Relaxed structures: Zn3SeTe2

Films of Zn3SeTe2 with (11-20) faces were cut to different thicknesses. Each has the bulk's composition, and bare surfaces. Indices refer to the conventional cell of the ordered crystal (P3m1). On the cubic axes of the simpler crystal in which Se and Te aren't told apart, (11-20) is of the type {110}. The in-plane lattice was held at the bulk's, and all atoms relaxed.

Zn3SeTe2 (P3m1), relaxed in PBEsol+D3 (SIESTA):
{"group": "P3m1", "cell": {"a": 4.203, "c": 10.287}, "sites": [["Se", "1b", "1/3", "2/3", 0.9144], ["Te", "1a", 0, 0, 0.244], ["Te", "1c", "2/3", "1/3", 0.5916], ["Zn", "1a", 0, 0, 0.4992], ["Zn", "1b", "1/3", "2/3", 0.1522], ["Zn", "1c", "2/3", "1/3", 0.8486]]}

The (11-20) surface of Zn3SeTe2 (P3m1), 4.3 Å film, relaxed in r2SCAN (VASP):
12
Lattice="10.3239 0 0 0 7.3145 0 0 0 15.1365" pbc="T T F"
Te 7.649 3.422 6.203
Te 4.147 5.968 6.223
Se 0.723 1.03 6.518
Zn 5.288 3.848 7.205
Zn 1.788 6.311 7.249
Zn 8.796 1.366 7.293
Zn 8.796 5.023 7.844
Zn 5.288 0.19 7.932
Zn 1.788 2.654 7.888
Se 0.723 4.687 8.618
Te 4.147 2.31 8.914
Te 7.649 7.079 8.934

The (11-20) surface of Zn3SeTe2 (P3m1), 4.3 Å film, relaxed in PBE (GPAW):
12
Lattice="10.4173 0 0 0 7.3827 0 0 0 15.1365" pbc="T T F"
Te 7.72 3.459 6.191
Te 4.186 6.025 6.211
Se 0.734 1.044 6.491
Zn 5.332 3.88 7.195
Zn 1.801 6.365 7.24
Zn 8.874 1.375 7.283
Zn 5.332 0.189 7.941
Zn 1.801 2.674 7.897
Zn 8.874 5.066 7.853
Se 0.734 4.735 8.646
Te 4.186 2.334 8.926
Te 7.72 7.15 8.946

The (11-20) surface of Zn3SeTe2 (P3m1), 4.3 Å film, relaxed in PBEsol+D3 (SIESTA):
12
Lattice="10.2853 0 0 0 7.2833 0 0 0 15.1365" pbc="T T F"
Te 7.615 3.389 6.14
Te 4.125 5.943 6.157
Se 0.722 1.031 6.42
Zn 5.273 3.846 7.246
Zn 8.767 1.349 7.325
Zn 1.782 6.292 7.287
Zn 1.782 2.65 7.85
Zn 8.767 4.991 7.812
Zn 5.273 0.204 7.89
Se 0.722 4.672 8.716
Te 4.125 2.301 8.98
Te 7.615 7.031 8.996

The (11-20) surface of Zn3SeTe2 (P3m1), 6.4 Å film, relaxed in r2SCAN (VASP):
18
Lattice="10.3239 0 0 0 7.3145 0 0 0 17.273" pbc="T T F"
Te 7.824 3.658 6.281
Te 4.202 6.104 6.287
Se 0.838 1.155 6.541
Zn 5.329 3.872 6.915
Zn 8.829 1.397 6.974
Zn 1.747 6.305 7.062
Zn 1.51 2.285 8.636
Te 4.175 2.309 8.636
Zn 8.586 4.641 8.636
Se 0.759 4.719 8.636
Zn 4.968 7.085 8.636
Te 7.638 7.125 8.636
Zn 1.747 6.305 10.211
Zn 8.829 1.397 10.299
Zn 5.329 3.872 10.358
Se 0.838 1.155 10.732
Te 7.824 3.658 10.992
Te 4.202 6.104 10.986

The (11-20) surface of Zn3SeTe2 (P3m1), 6.4 Å film, relaxed in PBE (GPAW):
18
Lattice="10.4173 0 0 0 7.3827 0 0 0 17.273" pbc="T T F"
Te 7.895 3.703 6.262
Te 4.243 6.163 6.27
Se 0.852 1.163 6.509
Zn 5.376 3.908 6.902
Zn 8.911 1.42 6.956
Zn 1.762 6.352 7.049
Zn 1.525 2.28 8.636
Te 4.212 2.328 8.636
Zn 8.651 4.696 8.636
Se 0.761 4.751 8.636
Zn 5.011 7.153 8.636
Te 7.706 7.203 8.636
Zn 1.762 6.352 10.224
Zn 8.911 1.42 10.317
Zn 5.376 3.908 10.371
Se 0.852 1.163 10.764
Te 7.895 3.703 11.011
Te 4.243 6.163 11.003

The (11-20) surface of Zn3SeTe2 (P3m1), 6.4 Å film, relaxed in PBEsol+D3 (SIESTA):
18
Lattice="10.2853 0 0 0 7.2833 0 0 0 17.273" pbc="T T F"
Te 7.83 3.685 6.236
Te 4.192 6.103 6.237
Se 0.861 1.18 6.483
Zn 5.326 3.864 6.934
Zn 8.795 1.395 6.984
Zn 1.719 6.261 7.059
Zn 1.487 2.236 8.636
Te 4.154 2.281 8.636
Zn 8.539 4.596 8.636
Se 0.749 4.664 8.636
Zn 4.895 7 8.636
Te 7.583 7.081 8.636
Zn 1.719 6.261 10.214
Zn 8.795 1.395 10.289
Zn 5.326 3.864 10.339
Se 0.861 1.18 10.79
Te 7.83 3.685 11.037
Te 4.192 6.103 11.036

The (11-20) surface of Zn3SeTe2 (P3m1), 8.5 Å film, relaxed in r2SCAN (VASP):
24
Lattice="10.3239 0 0 0 7.3145 0 0 0 19.4095" pbc="T T F"
Te 7.816 3.655 6.213
Te 4.194 6.1 6.236
Se 0.861 1.158 6.583
Zn 5.359 3.923 6.993
Zn 8.869 1.464 7.062
Zn 1.796 6.33 7.191
Zn 8.622 4.732 8.47
Zn 5.054 7.177 8.467
Zn 1.541 2.352 8.592
Te 4.196 2.357 8.697
Se 0.775 4.762 8.729
Te 7.698 7.193 8.712
Se 0.775 1.105 10.68
Te 7.698 3.535 10.698
Te 4.196 6.014 10.713
Zn 1.541 6.009 10.817
Zn 8.622 1.074 10.939
Zn 5.054 3.52 10.943
Zn 1.796 2.672 12.219
Zn 8.869 5.121 12.348
Zn 5.359 0.266 12.416
Se 0.861 4.815 12.827
Te 4.194 2.443 13.174
Te 7.816 7.313 13.197

The (11-20) surface of Zn3SeTe2 (P3m1), 8.5 Å film, relaxed in PBE (GPAW):
24
Lattice="10.4173 0 0 0 7.3827 0 0 0 19.4095" pbc="T T F"
Te 7.881 3.691 6.183
Te 4.232 6.16 6.208
Se 0.87 1.172 6.538
Zn 8.943 1.476 7.034
Zn 5.396 3.954 6.965
Zn 1.809 6.389 7.167
Zn 5.107 7.25 8.449
Zn 8.702 4.778 8.453
Zn 1.561 2.365 8.573
Te 4.237 2.378 8.696
Se 0.785 4.803 8.723
Te 7.772 7.261 8.707
Se 0.785 1.112 10.687
Te 7.772 3.57 10.702
Te 4.237 6.07 10.714
Zn 1.561 6.057 10.836
Zn 8.702 1.086 10.957
Zn 5.107 3.559 10.961
Zn 1.809 2.698 12.242
Zn 5.396 0.263 12.444
Zn 8.943 5.168 12.375
Se 0.87 4.864 12.872
Te 7.881 0 13.227
Te 4.232 2.468 13.202

The (11-20) surface of Zn3SeTe2 (P3m1), 8.5 Å film, relaxed in PBEsol+D3 (SIESTA):
24
Lattice="10.2853 0 0 0 7.2833 0 0 0 19.4095" pbc="T T F"
Te 7.793 3.641 6.158
Te 4.178 6.065 6.173
Se 0.865 1.171 6.508
Zn 8.835 1.467 7.15
Zn 5.363 3.926 7.101
Zn 1.806 6.326 7.26
Zn 8.607 4.71 8.407
Zn 5.026 7.132 8.405
Zn 1.511 2.345 8.545
Te 4.159 2.325 8.757
Se 0.77 4.734 8.783
Te 7.656 7.141 8.783
Se 0.77 1.092 10.627
Te 7.656 3.5 10.627
Te 4.159 5.967 10.653
Zn 1.511 5.987 10.864
Zn 8.607 1.068 11.003
Zn 5.026 3.491 11.005
Zn 1.806 2.684 12.149
Zn 5.363 0.284 12.309
Zn 8.835 5.109 12.26
Se 0.865 4.813 12.901
Te 4.178 2.423 13.236
Te 7.793 7.283 13.251
